Relaxed structures: CsMg4PAs2

In CsMg4PAs2, every Cs atom was replaced by Na, K or Rb. Each began in the structure of CsMg4PAs2, and the atoms and the lattice relaxed within its symmetry.

CsMg4PAs2 (P4/mmm), relaxed in LDA (GPAW):
{"group": "P4/mmm", "cell": {"a": 4.361, "c": 10.356}, "sites": [["As", "2h", 0.5, 0.5, 0.2132], ["Cs", "1a", 0, 0, 0], ["Mg", "4i", 0, 0.5, 0.3451], ["P", "1b", 0, 0, 0.5]]}

CsMg4PAs2 (P4/mmm), relaxed in OFR2 (VASP):
{"group": "P4/mmm", "cell": {"a": 4.395, "c": 10.549}, "sites": [["As", "2h", 0.5, 0.5, 0.2176], ["Cs", "1a", 0, 0, 0], ["Mg", "4i", 0, 0.5, 0.3467], ["P", "1b", 0, 0, 0.5]]}

CsMg4PAs2 (P4/mmm), relaxed in HSE06 (VASP):
{"group": "P4/mmm", "cell": {"a": 4.425, "c": 10.754}, "sites": [["As", "2h", 0.5, 0.5, 0.2229], ["Cs", "1a", 0, 0, 0], ["Mg", "4i", 0, 0.5, 0.3489], ["P", "1b", 0, 0, 0.5]]}

CsMg4PAs2 (P4/mmm), relaxed in AM05 (SIESTA):
{"group": "P4/mmm", "cell": {"a": 4.449, "c": 10.654}, "sites": [["As", "2h", 0.5, 0.5, 0.2159], ["Cs", "1a", 0, 0, 0], ["Mg", "4i", 0, 0.5, 0.3469], ["P", "1b", 0, 0, 0.5]]}

NaMg4PAs2 (P4/mmm), unstable to distortion according to a learned potential, relaxed in OFR2 (VASP):
{"group": "P4/mmm", "cell": {"a": 4.319, "c": 9.772}, "sites": [["As", "2h", 0.5, 0.5, 0.1888], ["Mg", "4i", 0, 0.5, 0.3337], ["Na", "1a", 0, 0, 0], ["P", "1b", 0, 0, 0.5]]}

NaMg4PAs2 (P4/mmm), unstable to distortion according to a learned potential, relaxed in HSE06 (VASP):
{"group": "P4/mmm", "cell": {"a": 4.352, "c": 9.939}, "sites": [["As", "2h", 0.5, 0.5, 0.1939], ["Mg", "4i", 0, 0.5, 0.3357], ["Na", "1a", 0, 0, 0], ["P", "1b", 0, 0, 0.5]]}

KMg4PAs2 (P4/mmm), relaxed in OFR2 (VASP):
{"group": "P4/mmm", "cell": {"a": 4.357, "c": 10.107}, "sites": [["As", "2h", 0.5, 0.5, 0.2022], ["K", "1a", 0, 0, 0], ["Mg", "4i", 0, 0.5, 0.3396], ["P", "1b", 0, 0, 0.5]]}

RbMg4PAs2 (P4/mmm), relaxed in LDA (GPAW):
{"group": "P4/mmm", "cell": {"a": 4.341, "c": 10.107}, "sites": [["As", "2h", 0.5, 0.5, 0.2043], ["Mg", "4i", 0, 0.5, 0.341], ["P", "1b", 0, 0, 0.5], ["Rb", "1a", 0, 0, 0]]}

RbMg4PAs2 (P4/mmm), relaxed in OFR2 (VASP):
{"group": "P4/mmm", "cell": {"a": 4.375, "c": 10.284}, "sites": [["As", "2h", 0.5, 0.5, 0.2087], ["Mg", "4i", 0, 0.5, 0.3425], ["P", "1b", 0, 0, 0.5], ["Rb", "1a", 0, 0, 0]]}

RbMg4PAs2 (P4/mmm), relaxed in HSE06 (VASP):
{"group": "P4/mmm", "cell": {"a": 4.405, "c": 10.492}, "sites": [["As", "2h", 0.5, 0.5, 0.2144], ["Mg", "4i", 0, 0.5, 0.3449], ["P", "1b", 0, 0, 0.5], ["Rb", "1a", 0, 0, 0]]}

RbMg4PAs2 (P4/mmm), relaxed in AM05 (SIESTA):
{"group": "P4/mmm", "cell": {"a": 4.43, "c": 10.449}, "sites": [["As", "2h", 0.5, 0.5, 0.2087], ["Mg", "4i", 0, 0.5, 0.3437], ["P", "1b", 0, 0, 0.5], ["Rb", "1a", 0, 0, 0]]}

RbMg4PAs2 (P4/mmm), held on the lattice of CsMg4PAs2, relaxed in PBEsol (VASP):
{"group": "P4/mmm", "cell": {"a": 4.414, "c": 10.549}, "sites": [["As", "2h", 0.5, 0.5, 0.2133], ["Mg", "4i", 0, 0.5, 0.3451], ["P", "1b", 0, 0, 0.5], ["Rb", "1a", 0, 0, 0]]}

RbMg4PAs2 (P4/mmm), held on the lattice of CsMg4PAs2, relaxed in OFR2 (VASP):
{"group": "P4/mmm", "cell": {"a": 4.395, "c": 10.549}, "sites": [["As", "2h", 0.5, 0.5, 0.2146], ["Mg", "4i", 0, 0.5, 0.3451], ["P", "1b", 0, 0, 0.5], ["Rb", "1a", 0, 0, 0]]}

RbMg4PAs2 (P4/mmm), held on the lattice of CsMg4PAs2, relaxed in HSE06 (VASP):
{"group": "P4/mmm", "cell": {"a": 4.426, "c": 10.756}, "sites": [["As", "2h", 0.5, 0.5, 0.2202], ["Mg", "4i", 0, 0.5, 0.3475], ["P", "1b", 0, 0, 0.5], ["Rb", "1a", 0, 0, 0]]}
